Computed properties of HfZr3O8 (Pm)

The starting structure is that of ZrO2 (Pnma), with 1/4 of the Zr replaced by Hf in one ordered arrangement.

The geometry is from PBEsol (GPAW, 800 eV cutoff) under symmetry constraints. Single-point runs followed with the hybrid HSE06@PBE (GPAW). Values from the machine-learned potential MACE-MPA-0+D3(BJ) follow a separate relaxation.

Computing times, on virtual CPUs of a shared server
Method | k-points | One run
PBEsol (GPAW) | 5×8×3 | 3.3 min on 6 CPUs
revTPSS (VASP) | 5×8×3 | not given
HSE06@PBE (GPAW) | 3×4×2 | 3.9 min on 4 CPUs
MACE-MPA-0+D3(BJ) | n/a | under 1 s on 1 CPU
One run is the wall time to compute the 12-atom cell from scratch, at fixed geometry with those k-points, plus any analysis of its bands, orbitals and charges, which differs between methods.

The HSE06@PBE k-mesh misses a band edge, which was reached by a step of 0.23 eV along the PBEsol bands. In PBEsol, the valence edge lies off the points of symmetry and was only roughly located, which at times puts the hole mass 10% or more off.

The crystal is monoclinic (Pm). Its primitive cell in extended XYZ format, in Å:
12
Lattice="5.3776 0 0.001 0 3.4111 0 -0.0293 0 7.635" pbc="T T T"
O 0.578 1.706 0.84
O 0.694 0 2.727
O 1.958 0 6.545
O 2.096 1.706 4.66
O 3.27 0 2.983
O 3.379 1.706 1.091
O 4.664 1.706 4.904
O 4.755 0 6.796
Zr 0.748 1.706 6.341
Zr 1.91 1.706 2.522
Zr 4.599 0 1.295
Hf 3.44 0 5.111

Hf has 7 O at 2.06 to 2.22 Å; Zr has 7 O at 2.05 to 2.23 Å.

Property | Method and value
Band gap (eV) | PBEsol gives 4.26, HSE06@PBE gives 6.25
Formation energy (eV/atom) | PBEsol gives −3.535, MACE-MPA-0+D3(BJ) gives −3.623
Volume per atom (Å³) | PBEsol gives 11.67, MACE-MPA-0+D3(BJ) gives 12.09
Bulk modulus (GPa) | MACE-MPA-0+D3(BJ) gives 162
Harmonic-mean hole mass (m_e) | PBEsol gives 2.27

In PBEsol the gap is indirect; the valence edge is mainly O p; the conduction edge is mainly Zr d.

At 0 K, MACE-MPA-0+D3(BJ) finds no imaginary vibration in a supercell of 48 atoms.